Relaxed structures: Ti5NiBSi2

Biaxial strain was applied to Ti5NiBSi2 in the (001) plane. Positive strain is tensile. Indices refer to the conventional cell of the ordered crystal (Amm2). The atoms and the rest of the lattice relaxed, so that the only stress is the imposed one.

Ti5NiBSi2 (Amm2), relaxed in rSCAN (GPAW):
{"group": "Amm2", "cell": {"a": 3.352, "b": 11.321, "c": 6.506}, "sites": [["B", "2a", 0, 0, 0.0316], ["Ni", "2b", 0.5, 0, 0.2325], ["Si", "4e", 0.5, 0.1635, 0.4941], ["Ti", "2a", 0, 0, 0.5834], ["Ti", "4d", 0, 0.1973, 0.199], ["Ti", "4e", 0.5, 0.1187, 0.8832]]}

Ti5NiBSi2 (Amm2), relaxed in WC (SIESTA):
{"group": "Amm2", "cell": {"a": 3.333, "b": 11.286, "c": 6.491}, "sites": [["B", "2a", 0, 0, 0.0324], ["Ni", "2b", 0.5, 0, 0.2347], ["Si", "4e", 0.5, 0.1634, 0.4935], ["Ti", "2a", 0, 0, 0.5849], ["Ti", "4d", 0, 0.1974, 0.1976], ["Ti", "4e", 0.5, 0.1182, 0.8829]]}

Ti5NiBSi2 (Amm2), -1% biaxial strain in the (001) plane, relaxed in PBEsol (Quantum ESPRESSO):
{"group": "Amm2", "cell": {"a": 3.292, "b": 11.153, "c": 6.529}, "sites": [["B", "2a", 0, 0, 0.0341], ["Ni", "2b", 0.5, 0, 0.2342], ["Si", "4e", 0.5, 0.1642, 0.4943], ["Ti", "2a", 0, 0, 0.583], ["Ti", "4d", 0, 0.1969, 0.1989], ["Ti", "4e", 0.5, 0.1181, 0.8811]]}

Ti5NiBSi2 (Amm2), -1% biaxial strain in the (001) plane, relaxed in WC (SIESTA):
{"group": "Amm2", "cell": {"a": 3.299, "b": 11.174, "c": 6.546}, "sites": [["B", "2a", 0, 0, 0.0343], ["Ni", "2b", 0.5, 0, 0.2357], ["Si", "4e", 0.5, 0.1641, 0.4938], ["Ti", "2a", 0, 0, 0.5839], ["Ti", "4d", 0, 0.1969, 0.1982], ["Ti", "4e", 0.5, 0.1177, 0.8811]]}

Ti5NiBSi2 (Amm2), +1% biaxial strain in the (001) plane, relaxed in PBEsol (Quantum ESPRESSO):
{"group": "Amm2", "cell": {"a": 3.358, "b": 11.379, "c": 6.422}, "sites": [["B", "2a", 0, 0, 0.0308], ["Ni", "2b", 0.5, 0, 0.2324], ["Si", "4e", 0.5, 0.1628, 0.4936], ["Ti", "2a", 0, 0, 0.5843], ["Ti", "4d", 0, 0.1976, 0.1977], ["Ti", "4e", 0.5, 0.1189, 0.8849]]}

Ti5NiBSi2 (Amm2), +1% biaxial strain in the (001) plane, relaxed in WC (SIESTA):
{"group": "Amm2", "cell": {"a": 3.366, "b": 11.4, "c": 6.438}, "sites": [["B", "2a", 0, 0, 0.0307], ["Ni", "2b", 0.5, 0, 0.2338], ["Si", "4e", 0.5, 0.1628, 0.4931], ["Ti", "2a", 0, 0, 0.5856], ["Ti", "4d", 0, 0.1976, 0.1971], ["Ti", "4e", 0.5, 0.1186, 0.8847]]}

Ti5NiBSi2 (Amm2), +2% biaxial strain in the (001) plane, relaxed in PBEsol (Quantum ESPRESSO):
{"group": "Amm2", "cell": {"a": 3.392, "b": 11.491, "c": 6.372}, "sites": [["B", "2a", 0, 0, 0.0299], ["Ni", "2b", 0.5, 0, 0.232], ["Si", "4e", 0.5, 0.1622, 0.493], ["Ti", "2a", 0, 0, 0.5847], ["Ti", "4d", 0, 0.1981, 0.1968], ["Ti", "4e", 0.5, 0.1191, 0.8869]]}

Ti5NiBSi2 (Amm2), +2% biaxial strain in the (001) plane, relaxed in rSCAN (GPAW):
{"group": "Amm2", "cell": {"a": 3.419, "b": 11.548, "c": 6.404}, "sites": [["B", "2a", 0, 0, 0.0298], ["Ni", "2b", 0.5, 0, 0.2316], ["Si", "4e", 0.5, 0.1624, 0.4931], ["Ti", "2a", 0, 0, 0.5835], ["Ti", "4d", 0, 0.1983, 0.1976], ["Ti", "4e", 0.5, 0.1189, 0.8869]]}

Ti5NiBSi2 (Amm2), +2% biaxial strain in the (001) plane, relaxed in WC (SIESTA):
{"group": "Amm2", "cell": {"a": 3.399, "b": 11.513, "c": 6.388}, "sites": [["B", "2a", 0, 0, 0.0295], ["Ni", "2b", 0.5, 0, 0.2334], ["Si", "4e", 0.5, 0.1623, 0.4926], ["Ti", "2a", 0, 0, 0.586], ["Ti", "4d", 0, 0.1982, 0.1964], ["Ti", "4e", 0.5, 0.1187, 0.8866]]}

Ti5NiBSi2 (Amm2), +2% biaxial strain in the (001) plane, other dimensions held, relaxed in PBEsol (Quantum ESPRESSO):
{"group": "Amm2", "cell": {"a": 3.392, "b": 11.491, "c": 6.475}, "sites": [["B", "2a", 0, 0, 0.0305], ["Ni", "2b", 0.5, 0, 0.2307], ["Si", "4e", 0.5, 0.1631, 0.4941], ["Ti", "2a", 0, 0, 0.5835], ["Ti", "4d", 0, 0.1973, 0.1982], ["Ti", "4e", 0.5, 0.1187, 0.8854]]}

Ti5NiBSi2 (Amm2), +2% biaxial strain in the (001) plane, other dimensions held, relaxed in WC (SIESTA):
{"group": "Amm2", "cell": {"a": 3.399, "b": 11.513, "c": 6.491}, "sites": [["B", "2a", 0, 0, 0.0304], ["Ni", "2b", 0.5, 0, 0.2321], ["Si", "4e", 0.5, 0.163, 0.4935], ["Ti", "2a", 0, 0, 0.5854], ["Ti", "4d", 0, 0.1974, 0.1975], ["Ti", "4e", 0.5, 0.1184, 0.8851]]}
